Relaxed structures: Zr3Cr2N5

One point defect at a time was put into Zr3Cr2N5: Cr vacancy; Zr vacancy (site 1 of 2); Zr vacancy (site 2 of 2). The perfect cell has 30 atoms. Its lattice was held, and the atoms relaxed.

Zr3Cr2N5 (C2/m), spin-polarized, relaxed in r2SCAN:
{"group": "C2/m", "cell": {"a": 10.288, "b": 3.14, "c": 7.721, "beta": 118.86}, "sites": [["Cr", "4i", 0.203, 0, 0.8073], ["N", "2c", 0, 0, 0.5], ["N", "4i", 0.1117, 0.5, 0.9021], ["N", "4i", 0.2056, 0, 0.2948], ["Zr", "2a", 0, 0, 0], ["Zr", "4i", 0.0973, 0.5, 0.4025]]}

Zr3Cr2N5 (C2/m), spin-polarized, relaxed in r2SCAN+rVV10:
{"group": "C2/m", "cell": {"a": 10.263, "b": 3.133, "c": 7.7, "beta": 118.92}, "sites": [["Cr", "4i", 0.2028, 0, 0.8069], ["N", "2c", 0, 0, 0.5], ["N", "4i", 0.1126, 0.5, 0.9028], ["N", "4i", 0.2061, 0, 0.2948], ["Zr", "2a", 0, 0, 0], ["Zr", "4i", 0.0972, 0.5, 0.4019]]}

A neutral Cr vacancy in Zr3Cr2N5 (C2/m), 30-atom cell, spin-polarized, relaxed in r2SCAN:
29
Lattice="-5.1439 -4.7098 -0.0051 -5.1439 4.7098 -0.0051 3.7338 0 -6.7587" pbc="T T T"
Zr -1.28 -1.611 -6.744
Zr -6.423 0.041 -6.749
Zr -1.488 1.57 -6.742
N -2.815 -0.1 -6.153
N -2.815 3.24 -6.153
N -2.887 -3.14 -6.11
Cr -4.216 -1.532 -5.445
Cr 0.928 -0.038 -5.439
N -0.436 1.57 -4.8
N -0.486 -1.47 -4.704
N -5.63 -0.1 -4.709
Zr -1.883 -3.14 -4.096
Zr -2.007 0.036 -4.095
Zr -2.007 3.104 -4.095
N -3.295 -1.578 -3.406
N 1.849 0.008 -3.401
N -3.25 1.57 -3.185
Zr -4.676 -3.14 -2.786
Zr -4.678 0.006 -2.745
Zr -4.678 3.134 -2.745
N -6.141 -1.579 -1.992
N -0.997 0.009 -1.987
N -6.169 1.57 -2.002
Cr -2.313 -1.582 -1.282
Cr -7.457 0.012 -1.287
Cr -2.308 1.57 -1.28
N -3.659 -3.14 -0.804
N -3.624 0 -0.648
N -3.624 3.14 -0.648

A neutral Cr vacancy in Zr3Cr2N5 (C2/m), 30-atom cell, spin-polarized, relaxed in PBEsol:
29
Lattice="-5.0011 -4.7017 0.0175 -5.0011 4.7017 0.0175 3.6596 0 -6.697" pbc="T T T"
Zr -1.21 -1.612 -6.676
Zr -6.211 0.045 -6.659
Zr -1.431 1.567 -6.666
N -2.754 -0.098 -6.084
N -2.754 3.233 -6.084
N -2.801 -3.134 -6.036
Cr 0.895 -0.046 -5.359
Cr -4.106 -1.521 -5.341
N -0.402 1.567 -4.744
N -0.436 -1.484 -4.646
N -5.437 -0.083 -4.629
Zr -1.805 -3.134 -4.073
Zr -1.929 0.031 -4.068
Zr -1.929 3.103 -4.068
N 1.822 0.003 -3.359
N -3.179 -1.57 -3.341
N -3.157 1.567 -3.157
Zr -4.528 -3.134 -2.715
Zr -4.537 -0.005 -2.639
Zr -4.537 3.14 -2.639
N -0.972 0.015 -1.967
N -5.993 1.567 -1.965
N -5.973 -1.582 -1.95
Cr -2.24 -1.583 -1.272
Cr -7.241 0.016 -1.254
Cr -2.221 1.567 -1.27
N -3.501 -3.134 -0.745
N -3.488 0.012 -0.608
N -3.488 3.123 -0.608

A neutral Cr vacancy in Zr3Cr2N5 (C2/m), 30-atom cell, spin-polarized, relaxed in r2SCAN+rVV10:
29
Lattice="-5.1317 -4.6991 -0.0029 -5.1317 4.6991 -0.0029 3.7278 0 -6.738" pbc="T T T"
Zr -1.274 -1.609 -6.723
Zr -6.406 0.043 -6.726
Zr -1.485 1.566 -6.72
N -2.883 -3.133 -6.088
N -2.814 -0.098 -6.134
N -2.814 3.231 -6.134
Cr -4.204 -1.528 -5.422
Cr 0.928 -0.038 -5.419
N -0.429 1.566 -4.786
N -0.478 -1.468 -4.69
N -5.61 -0.099 -4.693
Zr -1.874 -3.133 -4.084
Zr -2.001 0.038 -4.082
Zr -2.001 3.095 -4.082
N -3.283 -1.575 -3.39
N 1.848 0.008 -3.387
N -3.242 1.566 -3.176
Zr -4.664 -3.133 -2.774
Zr -4.664 0.006 -2.73
Zr -4.664 3.126 -2.73
N -6.128 -1.576 -1.983
N -0.996 0.009 -1.98
N -6.155 1.566 -1.994
Cr -2.31 -1.579 -1.28
Cr -7.442 0.013 -1.283
Cr -2.301 1.566 -1.275
N -3.642 -3.133 -0.796
N -3.611 0.002 -0.643
N -3.611 3.131 -0.643

A neutral Zr vacancy (site 1 of 2) in Zr3Cr2N5 (C2/m), 30-atom cell, spin-polarized, relaxed in r2SCAN:
29
Lattice="-5.1439 -4.7098 -0.0051 -5.1439 4.7098 -0.0051 3.7338 0 -6.7587" pbc="T T T"
N -2.905 -3.146 -6.104
N -2.94 0 -6.116
N -2.905 3.146 -6.104
Cr -4.248 -1.555 -5.451
Cr -4.248 1.555 -5.451
Cr 0.932 0 -5.397
N -5.558 0 -4.879
N -0.421 -1.558 -4.763
N -0.421 1.558 -4.763
Zr -1.77 -3.201 -4.01
Zr -2.056 0 -3.978
Zr -1.77 3.201 -4.01
N -3.232 -1.654 -3.432
N -8.399 0 -3.365
N -3.232 1.654 -3.432
Zr -4.624 -3.067 -2.723
Zr -4.624 3.067 -2.723
N -6.188 -1.642 -1.971
N -1.037 0 -2.023
N -6.188 1.642 -1.971
Cr -7.435 0 -1.366
Cr -2.391 -1.531 -1.316
Cr -2.391 1.531 -1.316
N -3.64 -3.128 -0.66
N -3.64 3.128 -0.66
N -3.61 0 -0.545
Zr -5.143 -1.523 -0.066
Zr -0.047 0 -0.053
Zr -5.143 1.523 -0.066

A neutral Zr vacancy (site 1 of 2) in Zr3Cr2N5 (C2/m), 30-atom cell, spin-polarized, relaxed in PBEsol:
29
Lattice="-5.0011 -4.7017 0.0175 -5.0011 4.7017 0.0175 3.6596 0 -6.697" pbc="T T T"
N -2.855 0 -6.054
N -2.817 -3.142 -6.033
N -2.817 3.142 -6.033
Cr -4.131 -1.554 -5.349
Cr 0.932 0 -5.323
Cr -4.131 1.554 -5.349
N -5.333 0 -4.754
N -0.386 -1.541 -4.703
N -0.386 1.541 -4.703
Zr -1.709 -3.196 -3.997
Zr -2.002 0 -3.951
Zr -1.709 3.196 -3.997
N -3.137 -1.658 -3.372
N -3.137 1.658 -3.372
N -8.148 0 -3.285
Zr -4.498 -3.075 -2.645
Zr -4.498 3.075 -2.645
N -1.008 0 -1.996
N -6.007 -1.626 -1.929
N -6.007 1.626 -1.929
Cr -2.314 -1.524 -1.298
Cr -7.206 0 -1.335
Cr -2.314 1.524 -1.298
N -3.508 -3.118 -0.623
N -3.508 3.118 -0.623
N -3.488 0 -0.542
Zr -4.991 -1.521 -0.034
Zr -0.024 0 -0.042
Zr -4.991 1.521 -0.034

A neutral Zr vacancy (site 1 of 2) in Zr3Cr2N5 (C2/m), 30-atom cell, spin-polarized, relaxed in r2SCAN+rVV10:
29
Lattice="-5.1317 -4.6991 -0.0029 -5.1317 4.6991 -0.0029 3.7278 0 -6.738" pbc="T T T"
N -2.898 -3.139 -6.083
N -2.933 0 -6.096
N -2.898 3.139 -6.083
Cr -4.236 -1.551 -5.426
Cr 0.933 0 -5.378
Cr -4.236 1.551 -5.426
N -5.535 0 -4.854
N -0.417 -1.552 -4.748
N -0.417 1.552 -4.748
Zr -1.766 -3.194 -4.001
Zr -2.047 0 -3.968
Zr -1.766 3.194 -4.001
N -3.226 -1.648 -3.417
N -3.226 1.648 -3.417
N -8.38 0 -3.35
Zr -4.616 -3.06 -2.709
Zr -4.616 3.06 -2.709
N -6.173 -1.635 -1.963
N -1.034 0 -2.016
N -6.173 1.635 -1.963
Cr -7.417 0 -1.36
Cr -2.386 -1.527 -1.312
Cr -2.386 1.527 -1.312
N -3.626 -3.121 -0.654
N -3.626 3.121 -0.654
N -3.598 0 -0.547
Zr -5.129 -1.519 -0.064
Zr -0.042 0 -0.052
Zr -5.129 1.519 -0.064

A neutral Zr vacancy (site 2 of 2) in Zr3Cr2N5 (C2/m), 30-atom cell, spin-polarized, relaxed in r2SCAN:
{"group": "C2/m", "cell": {"a": 10.288, "b": 9.42, "c": 7.721, "beta": 118.86}, "sites": [["Cr", "4i", 0.2022, 0, 0.8088], ["Cr", "8j", 0.2099, 0.3353, 0.8094], ["N", "2c", 0, 0, 0.5], ["N", "4h", 0, 0.3322, 0.5], ["N", "4i", 0.1142, 0.5, 0.9073], ["N", "4i", 0.2104, 0, 0.3098], ["N", "8j", 0.1168, 0.1731, 0.9], ["N", "8j", 0.2046, 0.3326, 0.2957], ["Zr", "4g", 0, 0.3225, 0], ["Zr", "4i", 0.0924, 0.5, 0.3947], ["Zr", "8j", 0.0921, 0.1625, 0.3876]]}

A neutral Zr vacancy (site 2 of 2) in Zr3Cr2N5 (C2/m), 30-atom cell, spin-polarized, relaxed in PBEsol:
{"group": "C2/m", "cell": {"a": 10.002, "b": 9.403, "c": 7.632, "beta": 118.85}, "sites": [["Cr", "4i", 0.2038, 0, 0.8071], ["Cr", "8j", 0.2103, 0.3353, 0.8063], ["N", "2c", 0, 0, 0.5], ["N", "4h", 0, 0.3325, 0.5], ["N", "4i", 0.117, 0.5, 0.9085], ["N", "4i", 0.2075, 0, 0.3025], ["N", "8j", 0.1199, 0.1712, 0.904], ["N", "8j", 0.2062, 0.3325, 0.2977], ["Zr", "4g", 0, 0.3244, 0], ["Zr", "4i", 0.092, 0.5, 0.3901], ["Zr", "8j", 0.0907, 0.1622, 0.3821]]}

A neutral Zr vacancy (site 2 of 2) in Zr3Cr2N5 (C2/m), 30-atom cell, spin-polarized, relaxed in r2SCAN+rVV10:
{"group": "C2/m", "cell": {"a": 10.263, "b": 9.398, "c": 7.7, "beta": 118.92}, "sites": [["Cr", "4i", 0.2021, 0, 0.8085], ["Cr", "8j", 0.2097, 0.3354, 0.809], ["N", "2c", 0, 0, 0.5], ["N", "4h", 0, 0.3322, 0.5], ["N", "4i", 0.1143, 0.5, 0.9073], ["N", "4i", 0.2101, 0, 0.3086], ["N", "8j", 0.117, 0.1727, 0.9004], ["N", "8j", 0.205, 0.3326, 0.296], ["Zr", "4g", 0, 0.3225, 0], ["Zr", "4i", 0.0924, 0.5, 0.3945], ["Zr", "8j", 0.0921, 0.1625, 0.3873]]}
